Relaxed structures: Sc4GeS3

Films of Sc4GeS3 with (100) faces were cut to different thicknesses. Each has the bulk's composition, and bare surfaces. The in-plane lattice was held at the bulk's, and all atoms relaxed.

Sc4GeS3 (I4/mmm), relaxed in r2SCAN:
{"group": "I4/mmm", "cell": {"a": 5.291, "c": 10.599}, "sites": [["Ge", "2a", 0, 0, 0], ["S", "2b", 0, 0, 0.5], ["S", "4d", 0, 0.5, 0.25], ["Sc", "4c", 0, 0.5, 0], ["Sc", "4e", 0, 0, 0.2486]]}

Sc4GeS3 (I4/mmm), relaxed in PBEsol:
{"group": "I4/mmm", "cell": {"a": 5.227, "c": 10.459}, "sites": [["Ge", "2a", 0, 0, 0], ["S", "2b", 0, 0, 0.5], ["S", "4d", 0, 0.5, 0.25], ["Sc", "4c", 0, 0.5, 0], ["Sc", "4e", 0, 0, 0.2511]]}

The (100) surface of Sc4GeS3 (I4/mmm), 5.2 Å film, relaxed in r2SCAN:
16
Lattice="10.5996 0 0 0 5.2905 0 0 0 15.6133" pbc="T T F"
Ge 5.3 2.645 6.135
S 2.598 0 6.398
S 8.002 0 6.398
S 0 2.645 6.418
Sc 5.3 0 6.584
Sc 2.675 2.645 6.654
Sc 7.924 2.645 6.654
Sc 0 0 6.785
Sc 5.3 2.645 8.828
Sc 2.625 0 8.959
Sc 7.975 0 8.959
Sc 0 2.645 9.029
S 5.3 0 9.195
S 2.702 2.645 9.216
S 7.898 2.645 9.216
Ge 0 0 9.478

The (100) surface of Sc4GeS3 (I4/mmm), 5.2 Å film, relaxed in PBEsol:
16
Lattice="10.4589 0 0 0 5.227 0 0 0 15.6133" pbc="T T F"
Ge 5.229 2.613 6.15
S 2.574 0 6.395
S 7.885 0 6.395
S 0 2.613 6.42
Sc 5.229 0 6.606
Sc 2.621 2.613 6.676
Sc 7.837 2.613 6.676
Sc 0 0 6.781
Sc 5.229 2.613 8.832
Sc 2.608 0 8.938
Sc 7.851 0 8.938
Sc 0 2.613 9.007
S 5.229 0 9.193
S 2.656 2.613 9.218
S 7.803 2.613 9.218
Ge 0 0 9.463

The (100) surface of Sc4GeS3 (I4/mmm), 7.8 Å film, relaxed in r2SCAN:
24
Lattice="10.5996 0 0 0 5.2905 0 0 0 18.2265" pbc="T T F"
Ge 5.3 2.645 6.248
S 0 2.645 6.347
S 2.615 0 6.41
S 7.984 0 6.41
Sc 0 0 6.583
Sc 5.3 0 6.588
Sc 2.675 2.645 6.632
Sc 7.925 2.645 6.632
Ge 0 0 9.113
Sc 2.66 0 9.113
S 5.3 0 9.113
Sc 7.94 0 9.113
Sc 0 2.645 9.113
S 2.66 2.645 9.113
Sc 5.3 2.645 9.113
S 7.94 2.645 9.113
Sc 0 0 11.643
Sc 5.3 0 11.638
Sc 2.675 2.645 11.594
Sc 7.925 2.645 11.594
S 2.615 0 11.817
S 7.984 0 11.817
S 0 2.645 11.88
Ge 5.3 2.645 11.979

The (100) surface of Sc4GeS3 (I4/mmm), 7.8 Å film, relaxed in PBEsol:
24
Lattice="10.4589 0 0 0 5.227 0 0 0 18.2265" pbc="T T F"
Ge 5.229 2.613 6.278
S 2.589 0 6.431
S 7.87 0 6.431
S 0 2.613 6.378
Sc 0 0 6.596
Sc 5.229 0 6.622
Sc 2.615 2.613 6.662
Sc 7.844 2.613 6.662
Ge 0 0 9.113
Sc 2.642 0 9.113
S 5.229 0 9.113
Sc 7.817 0 9.113
Sc 0 2.613 9.113
S 2.621 2.613 9.113
Sc 5.229 2.613 9.113
S 7.838 2.613 9.113
Sc 0 0 11.631
Sc 5.229 0 11.605
Sc 2.615 2.613 11.564
Sc 7.844 2.613 11.564
S 2.589 0 11.795
S 7.87 0 11.795
S 0 2.613 11.849
Ge 5.229 2.613 11.949

The (100) surface of Sc4GeS3 (I4/mmm), 10.5 Å film, relaxed in r2SCAN:
32
Lattice="10.5996 0 0 0 5.2905 0 0 0 20.8398" pbc="T T F"
Ge 5.3 2.645 6.174
S 2.611 0 6.423
S 7.988 0 6.423
S 0 2.645 6.36
Sc 0 0 6.635
Sc 5.3 0 6.572
Sc 2.674 2.645 6.631
Sc 7.926 2.645 6.631
Sc 5.3 2.645 9.011
Sc 2.653 0 9.118
S 5.3 0 9.092
Sc 7.947 0 9.118
Sc 0 2.645 9.117
S 2.66 2.645 9.124
S 7.94 2.645 9.124
Ge 0 0 9.175
S 2.64 0 11.716
Sc 5.3 0 11.723
S 7.96 0 11.716
S 0 2.645 11.748
Sc 2.647 2.645 11.722
Ge 5.3 2.645 11.665
Sc 7.953 2.645 11.722
Sc 0 0 11.829
Sc 2.626 0 14.209
Sc 7.974 0 14.209
Sc 5.3 2.645 14.204
Sc 0 2.645 14.267
S 2.688 2.645 14.417
S 7.911 2.645 14.417
S 5.3 0 14.48
Ge 0 0 14.666

The (100) surface of Sc4GeS3 (I4/mmm), 10.5 Å film, relaxed in PBEsol:
32
Lattice="10.4589 0 0 0 5.227 0 0 0 20.8398" pbc="T T F"
Ge 5.229 2.613 6.217
S 0 2.613 6.407
S 2.585 0 6.457
S 7.874 0 6.457
Sc 5.229 0 6.626
Sc 0 0 6.66
Sc 2.614 2.613 6.685
Sc 7.845 2.613 6.685
Sc 5.229 2.613 9.02
Sc 2.641 0 9.129
S 5.229 0 9.117
Sc 7.818 0 9.129
Sc 0 2.613 9.133
S 2.623 2.613 9.148
S 7.836 2.613 9.148
Ge 0 0 9.189
S 2.607 0 11.691
Sc 5.229 0 11.707
S 7.852 0 11.691
S 0 2.613 11.723
Sc 2.588 2.613 11.71
Ge 5.229 2.613 11.651
Sc 7.871 2.613 11.71
Sc 0 0 11.819
Sc 2.615 0 14.155
Sc 7.843 0 14.155
Sc 0 2.613 14.213
Sc 5.229 2.613 14.179
S 5.229 0 14.433
S 2.644 2.613 14.383
S 7.815 2.613 14.383
Ge 0 0 14.622

The (100) surface of Sc4GeS3 (I4/mmm), 13.1 Å film, relaxed in r2SCAN:
40
Lattice="10.5996 0 0 0 5.2905 0 0 0 23.4531" pbc="T T F"
Ge 5.3 2.645 6.185
S 0 2.645 6.322
S 2.616 0 6.378
S 7.983 0 6.378
Sc 0 0 6.556
Sc 5.3 0 6.555
Sc 2.677 2.645 6.601
Sc 7.922 2.645 6.601
Sc 2.649 0 9.049
Sc 7.951 0 9.049
Sc 5.3 2.645 9.021
Ge 0 0 9.095
S 5.3 0 9.091
Sc 0 2.645 9.067
S 2.654 2.645 9.117
S 7.946 2.645 9.117
Sc 0 0 11.727
S 2.653 0 11.727
Sc 5.3 0 11.727
S 7.946 0 11.727
S 0 2.645 11.727
Sc 2.661 2.645 11.727
Ge 5.3 2.645 11.727
Sc 7.939 2.645 11.727
S 2.654 2.645 14.336
S 7.946 2.645 14.336
Ge 0 0 14.358
Sc 2.649 0 14.404
S 5.3 0 14.362
Sc 7.951 0 14.404
Sc 0 2.645 14.386
Sc 5.3 2.645 14.432
Sc 0 0 16.897
Sc 5.3 0 16.898
Sc 2.677 2.645 16.852
Sc 7.922 2.645 16.852
S 2.616 0 17.075
S 7.983 0 17.075
S 0 2.645 17.131
Ge 5.3 2.645 17.268

The (100) surface of Sc4GeS3 (I4/mmm), 13.1 Å film, relaxed in PBEsol:
40
Lattice="10.4589 0 0 0 5.227 0 0 0 23.4531" pbc="T T F"
Ge 5.229 2.613 6.244
S 2.59 0 6.433
S 7.869 0 6.433
S 0 2.613 6.386
Sc 0 0 6.595
Sc 5.229 0 6.626
Sc 2.619 2.613 6.67
Sc 7.84 2.613 6.67
Ge 0 0 9.119
Sc 2.636 0 9.089
S 5.229 0 9.13
Sc 7.823 0 9.089
Sc 0 2.613 9.106
Sc 5.229 2.613 9.051
S 2.617 2.613 9.155
S 7.842 2.613 9.155
Sc 0 0 11.727
S 2.616 0 11.727
Sc 5.229 0 11.727
S 7.842 0 11.727
S 0 2.613 11.727
Sc 2.596 2.613 11.727
Ge 5.229 2.613 11.727
Sc 7.863 2.613 11.727
Ge 0 0 14.334
S 5.229 0 14.323
Sc 0 2.613 14.347
S 2.617 2.613 14.298
S 7.842 2.613 14.298
Sc 2.636 0 14.364
Sc 7.823 0 14.364
Sc 5.229 2.613 14.402
Sc 5.229 0 16.827
Sc 2.619 2.613 16.783
Sc 7.84 2.613 16.783
Sc 0 0 16.858
S 2.59 0 17.02
S 7.869 0 17.02
S 0 2.613 17.067
Ge 5.229 2.613 17.209
